Relaxed structures: CoPb2TeO6

Biaxial strain was applied to CoPb2TeO6 in the (001) plane. Positive strain is tensile. The atoms and the rest of the lattice relaxed, so that the only stress is the imposed one.

CoPb2TeO6 (Fm-3m), +1% biaxial strain in the (001) plane, spin-polarized, not the ground state, relaxed in PBE (VASP):
{"group": "I4/mmm", "cell": {"a": 5.769, "c": 7.949}, "sites": [["Co", "2a", 0, 0, 0], ["O", "4e", 0, 0, 0.2532], ["O", "8h", 0.2401, 0.2401, 0.5], ["Pb", "4d", 0, 0.5, 0.25], ["Te", "2b", 0, 0, 0.5]]}

CoPb2TeO6 (Fm-3m), +2% biaxial strain in the (001) plane, spin-polarized, not the ground state, relaxed in PBE (VASP):
{"group": "I4/mmm", "cell": {"a": 5.826, "c": 7.873}, "sites": [["Co", "2a", 0, 0, 0], ["O", "4e", 0, 0, 0.2509], ["O", "8h", 0.2384, 0.2384, 0.5], ["Pb", "4d", 0, 0.5, 0.25], ["Te", "2b", 0, 0, 0.5]]}

CoPb2TeO6 (Fm-3m), +3% biaxial strain in the (001) plane, spin-polarized, not the ground state, relaxed in PBE (VASP):
{"group": "I4/mmm", "cell": {"a": 5.883, "c": 7.81}, "sites": [["Co", "2a", 0, 0, 0], ["O", "4e", 0, 0, 0.2489], ["O", "8h", 0.2369, 0.2369, 0.5], ["Pb", "4d", 0, 0.5, 0.25], ["Te", "2b", 0, 0, 0.5]]}

CoPb2TeO6 (Fm-3m), +3% biaxial strain in the (001) plane, other dimensions held, spin-polarized, not the ground state, relaxed in PBE (VASP):
{"group": "I4/mmm", "cell": {"a": 5.883, "c": 8.078}, "sites": [["Co", "2a", 0, 0, 0], ["O", "4e", 0, 0, 0.2535], ["O", "8h", 0.2372, 0.2372, 0.5], ["Pb", "4d", 0, 0.5, 0.25], ["Te", "2b", 0, 0, 0.5]]}
